Relaxed structures: Hf2Ti2VN5

In Hf2Ti2VN5, every V atom was replaced by Al, Cr, Nb or Ta. Each began in the structure of Hf2Ti2VN5, and the atoms and the lattice relaxed within its symmetry.

Hf2Ti2CrN5 (Imm2), spin-polarized, relaxed in PBEsol:
{"group": "Imm2", "cell": {"a": 3.064, "b": 4.344, "c": 15.161}, "sites": [["Cr", "2a", 0, 0, 0.5988], ["Hf", "2a", 0, 0, 0.1954], ["Hf", "2a", 0, 0, 0.4031], ["N", "2b", 0, 0.5, 0.0077], ["N", "2b", 0, 0.5, 0.1977], ["N", "2b", 0, 0.5, 0.4004], ["N", "2b", 0, 0.5, 0.5945], ["N", "2b", 0, 0.5, 0.7997], ["Ti", "2a", 0, 0, 0.0005], ["Ti", "2a", 0, 0, 0.8021]]}
